Crystal record: Y4CrGa12 (Im-3m)

The starting structure is that of Y4FeGa12 (Im-3m), with Fe replaced by Cr.

VASP relaxed the atoms and the lattice in PBE, with PBE PAW potentials (Cr_pv, Ga_d, Y_sv), a 520 eV cutoff, Gaussian smearing of 0.1 eV and 4×4×4 k-points along the computed cell's own vectors. The spins are collinear and spin–orbit coupling is left out, so no moment has an orbital part. An atom's moment is the part within a sphere round it, so the atoms' moments needn't add up to the cell's. In a test, such moments on V to Ni lay typically 0.2 to 0.4 μB from measured ordered moments.

Computing times, on virtual CPUs of a shared Intel Xeon server
Method | k-points | Work | Runs | Total CPU time
PBE (VASP) | 4×4×4 | 1 cell of 17 atoms, relaxed | 6 | 2.2 h
A total includes any relaxation, mostly from another method's geometry, and further runs for band edges, spin states, other properties or references, whose cells and meshes can differ.

The PBE formation energy is against the pure elements, each relaxed by the same method, and has no fitted corrections. In a test on known compounds, such values lay typically 0.05 eV per atom from measured enthalpies, and over 0.18 in one case of ten. It doesn't show whether the crystal is stable against other compounds.

Net spin moment of the 17-atom cell: PBE gives 2.12 μB
Formation energy: PBE gives −0.504 eV/atom
Volume: PBE gives 18.96 Å³ per atom

In PBE the state given has parallel spins, and no gap or one of under 0.1 eV. Its spins started with sizes of 3 μB on Cr. The crystal was relaxed from a start with parallel spins. No other order was tried, so the true one is left open. The relaxation kept the symmetry of the atoms and their starting spins. Any distortions of under 0.02 Å were then averaged out.

The crystal is cubic (Im-3m). Its 17-atom cell in fractional coordinates:
a, b, c = 7.481, 7.481, 7.481 Å; α, β, γ = 109.47°, 109.47°, 109.47°
Cr 0 0 0
Ga 0.75 0.25 0.5
Ga 0.75 0.5 0.25
Ga 0.5 0.25 0.75
Ga 0.25 0.5 0.75
Ga 0.25 0.75 0.5
Ga 0.5 0.75 0.25
Ga 0.7118 0.7118 0
Ga 0.2882 0 0.2882
Ga 0 0.2882 0.2882
Ga 0.2882 0.2882 0
Ga 0.7118 0 0.7118
Ga 0 0.7118 0.7118
Y 0 0 0.5
Y 0 0.5 0
Y 0.5 0 0
Y 0.5 0.5 0.5

Spin moments in μB, in the same order of atoms:
PBE: 1.96 0.01 0.01 0.01 0.01 0.01 0.01 −0.01 −0.01 −0.01 −0.01 −0.01 −0.01 −0.01 −0.01 −0.01 −0.01